Monoclinic PdP2S6 from first principles

The starting structure is a calculated one from the Alexandria database (agm002177946).

We optimised the atoms and lattice with plane-wave HSE06+D3 in VASP, keeping the symmetry. For comparison we relaxed it with r2SCAN+D3(BJ) (our DFT code) and the machine-learned potential PET-MAD-S 1.6+D3(BJ).

Computing times, on virtual CPUs of a shared AMD EPYC server
Method | k-points | One run
HSE06+D3 (VASP) | 3×3×3 | not given
r2SCAN+D3(BJ) (our DFT code) | 5×5×4 | 78 s on 1 CPU
r2SCAN (our DFT code) | 5×5×4 | 28 s on 1 CPU
v2-sregTM (VASP) | 5×5×4 | not given
PET-MAD-S 1.6+D3(BJ) | n/a | under 1 s on 1 CPU
PBEsol+DMFT (w2dynamics) | 8×8×6 | not given
One run is the wall time to compute the 9-atom cell from scratch, at fixed geometry with those k-points, plus any analysis of its bands, orbitals and charges, which differs between methods. Semilocal runs correct the energies, forces and stresses of HSE06+D3 (VASP) for a coarse k-mesh, and a single run's time leaves them out. DMFT's k-points and times are for primitive cells, which can have fewer atoms, and one run covers its bands and all the iterations of its loop.

The formation energy's elemental references include orthorhombic P and the S8 molecule. HSE06+D3 (VASP): In tests on layered crystals, this functional mostly had a layer's own lattice within 1%, but put the layers 2 to 3% too far apart. The HSE06+D3 k-mesh is coarse, which can put its gap about 0.05 eV off.

data_PdP2S6
_symmetry_space_group_name_H-M 'C2'
_symmetry_Int_Tables_number 5
_cell_length_a 5.762
_cell_length_b 9.98
_cell_length_c 6.853
_cell_angle_alpha 90
_cell_angle_beta 105.72
_cell_angle_gamma 90
loop_
_atom_site_label
_atom_site_fract_x
_atom_site_fract_y
_atom_site_fract_z
P1 0.0526 0.6666 0.1626
S1 0.231 0.8408 0.2396
S2 0.2375 0.1571 0.2375
S3 0.2605 0.5021 0.2384
Pd1 0 0.9998 0

Pd has 6 S at 2.40 to 2.41 Å.

At 0 K, rVV10 in our DFT code finds no imaginary vibration at the zone centre.

Property | Method and value
Band gap (eV) | HSE06+D3 gives 1.38, r2SCAN+D3(BJ) gives 0.71
Formation energy (eV/atom) | r2SCAN+D3(BJ) gives −0.318, PET-MAD-S 1.6+D3(BJ) gives −0.334
Volume per atom (Å³) | HSE06+D3 gives 21.07, r2SCAN+D3(BJ) gives 20.73, PET-MAD-S 1.6+D3(BJ) gives 20.65
Bulk modulus (GPa) | PET-MAD-S 1.6+D3(BJ) gives 32
Harmonic-mean electron mass (m_e) | HSE06+D3 gives 0.737, r2SCAN+D3(BJ) gives 0.617
Harmonic-mean hole mass (m_e) | HSE06+D3 gives 0.81

In HSE06+D3 the gap is indirect. Dynamical mean-field theory (PBEsol+DMFT in w2dynamics; U = 5.1 eV and J = 0.7 eV on Pd d; a static U of 2 eV on P p and 3 eV on S p) describes the paramagnet at 600 K. Such results depend on U and J, and a gap is typically 0.6 eV off. The paramagnet is an insulator, whose states are 4% Pd d just below the gap and 25% just above. It has a gap of about 1.0 eV and no large unscreened d moment.